Relaxed structures: NbAl6

A uniaxial stress strained NbAl6 along [001]. Positive strain is tensile. Indices refer to the conventional cell of the ordered crystal (C2/m). On the cubic axes of the simpler crystal in which Al and Nb aren't told apart, [001] is of the type <411>. The atoms and the rest of the lattice relaxed, so that the only stress is the imposed one.

NbAl6 (C2/m), relaxed in r2SCAN:
{"group": "C2/m", "cell": {"a": 9.55, "b": 2.842, "c": 8.557, "beta": 99.91}, "sites": [["Al", "4i", 0.0778, 0, 0.2835], ["Al", "4i", 0.1403, 0.5, 0.5708], ["Al", "4i", 0.2081, 0, 0.8607], ["Nb", "2b", 0, 0.5, 0]]}

NbAl6 (C2/m), -1.6% uniaxial strain along [001], relaxed in r2SCAN:
{"group": "C2/m", "cell": {"a": 9.586, "b": 2.85, "c": 8.421, "beta": 99.52}, "sites": [["Al", "4i", 0.0787, 0, 0.2842], ["Al", "4i", 0.1403, 0.5, 0.5713], ["Al", "4i", 0.2078, 0, 0.8606], ["Nb", "2b", 0, 0.5, 0]]}

NbAl6 (C2/m), -1.6% uniaxial strain along [001], relaxed in PBEsol:
{"group": "C2/m", "cell": {"a": 9.605, "b": 2.855, "c": 8.42, "beta": 99.8}, "sites": [["Al", "4i", 0.0803, 0, 0.2823], ["Al", "4i", 0.1399, 0.5, 0.5706], ["Al", "4i", 0.2061, 0, 0.8616], ["Nb", "2b", 0, 0.5, 0]]}

NbAl6 (C2/m), -1.6% uniaxial strain along [001], relaxed in HSE06:
{"group": "C2/m", "cell": {"a": 9.582, "b": 2.89, "c": 8.46, "beta": 101.09}, "sites": [["Al", "4i", 0.082, 0, 0.2801], ["Al", "4i", 0.1389, 0.5, 0.5696], ["Al", "4i", 0.2046, 0, 0.8616], ["Nb", "2b", 0, 0.5, 0]]}

NbAl6 (C2/m), -0.8% uniaxial strain along [001], relaxed in r2SCAN:
{"group": "C2/m", "cell": {"a": 9.568, "b": 2.846, "c": 8.49, "beta": 99.76}, "sites": [["Al", "4i", 0.0781, 0, 0.2839], ["Al", "4i", 0.1404, 0.5, 0.5709], ["Al", "4i", 0.2079, 0, 0.8606], ["Nb", "2b", 0, 0.5, 0]]}

NbAl6 (C2/m), -0.8% uniaxial strain along [001], relaxed in PBEsol:
{"group": "C2/m", "cell": {"a": 9.586, "b": 2.85, "c": 8.489, "beta": 99.99}, "sites": [["Al", "4i", 0.0798, 0, 0.2819], ["Al", "4i", 0.1399, 0.5, 0.5705], ["Al", "4i", 0.2062, 0, 0.8616], ["Nb", "2b", 0, 0.5, 0]]}

NbAl6 (C2/m), -0.8% uniaxial strain along [001], relaxed in HSE06:
{"group": "C2/m", "cell": {"a": 9.558, "b": 2.885, "c": 8.529, "beta": 101.18}, "sites": [["Al", "4i", 0.0811, 0, 0.2798], ["Al", "4i", 0.1389, 0.5, 0.5696], ["Al", "4i", 0.2049, 0, 0.8616], ["Nb", "2b", 0, 0.5, 0]]}

NbAl6 (C2/m), +0.8% uniaxial strain along [001], relaxed in r2SCAN:
{"group": "C2/m", "cell": {"a": 9.533, "b": 2.838, "c": 8.627, "beta": 100.05}, "sites": [["Al", "4i", 0.0773, 0, 0.2832], ["Al", "4i", 0.1404, 0.5, 0.5706], ["Al", "4i", 0.2082, 0, 0.8609], ["Nb", "2b", 0, 0.5, 0]]}

NbAl6 (C2/m), +0.8% uniaxial strain along [001], relaxed in PBEsol:
{"group": "C2/m", "cell": {"a": 9.551, "b": 2.84, "c": 8.626, "beta": 100.22}, "sites": [["Al", "4i", 0.079, 0, 0.2812], ["Al", "4i", 0.1399, 0.5, 0.5703], ["Al", "4i", 0.2066, 0, 0.862], ["Nb", "2b", 0, 0.5, 0]]}

NbAl6 (C2/m), +0.8% uniaxial strain along [001], relaxed in HSE06:
{"group": "C2/m", "cell": {"a": 9.518, "b": 2.877, "c": 8.667, "beta": 101.35}, "sites": [["Al", "4i", 0.0798, 0, 0.279], ["Al", "4i", 0.139, 0.5, 0.5696], ["Al", "4i", 0.2055, 0, 0.8621], ["Nb", "2b", 0, 0.5, 0]]}

NbAl6 (C2/m), +1.6% uniaxial strain along [001], relaxed in r2SCAN:
{"group": "C2/m", "cell": {"a": 9.516, "b": 2.835, "c": 8.695, "beta": 100.19}, "sites": [["Al", "4i", 0.077, 0, 0.2828], ["Al", "4i", 0.1404, 0.5, 0.5704], ["Al", "4i", 0.2084, 0, 0.8611], ["Nb", "2b", 0, 0.5, 0]]}

NbAl6 (C2/m), +1.6% uniaxial strain along [001], relaxed in PBEsol:
{"group": "C2/m", "cell": {"a": 9.534, "b": 2.837, "c": 8.694, "beta": 100.31}, "sites": [["Al", "4i", 0.0786, 0, 0.2808], ["Al", "4i", 0.14, 0.5, 0.5702], ["Al", "4i", 0.2068, 0, 0.8622], ["Nb", "2b", 0, 0.5, 0]]}

NbAl6 (C2/m), +1.6% uniaxial strain along [001], relaxed in HSE06:
{"group": "C2/m", "cell": {"a": 9.5, "b": 2.875, "c": 8.736, "beta": 101.44}, "sites": [["Al", "4i", 0.0795, 0, 0.2787], ["Al", "4i", 0.1389, 0.5, 0.5698], ["Al", "4i", 0.2056, 0, 0.8624], ["Nb", "2b", 0, 0.5, 0]]}

NbAl6 (C2/m), +1.6% uniaxial strain along [001], other dimensions held, relaxed in r2SCAN:
{"group": "C2/m", "cell": {"a": 9.555, "b": 2.841, "c": 8.695, "beta": 100.1}, "sites": [["Al", "4i", 0.0773, 0, 0.2827], ["Al", "4i", 0.1404, 0.5, 0.5705], ["Al", "4i", 0.2082, 0, 0.8613], ["Nb", "2b", 0, 0.5, 0]]}

NbAl6 (C2/m), +1.6% uniaxial strain along [001], other dimensions held, relaxed in PBEsol:
{"group": "C2/m", "cell": {"a": 9.573, "b": 2.845, "c": 8.694, "beta": 100.28}, "sites": [["Al", "4i", 0.079, 0, 0.2806], ["Al", "4i", 0.1399, 0.5, 0.5702], ["Al", "4i", 0.2065, 0, 0.8624], ["Nb", "2b", 0, 0.5, 0]]}

NbAl6 (C2/m), +1.6% uniaxial strain along [001], other dimensions held, relaxed in HSE06:
{"group": "C2/m", "cell": {"a": 9.537, "b": 2.882, "c": 8.736, "beta": 101.5}, "sites": [["Al", "4i", 0.0801, 0, 0.2784], ["Al", "4i", 0.1388, 0.5, 0.5697], ["Al", "4i", 0.2052, 0, 0.8625], ["Nb", "2b", 0, 0.5, 0]]}
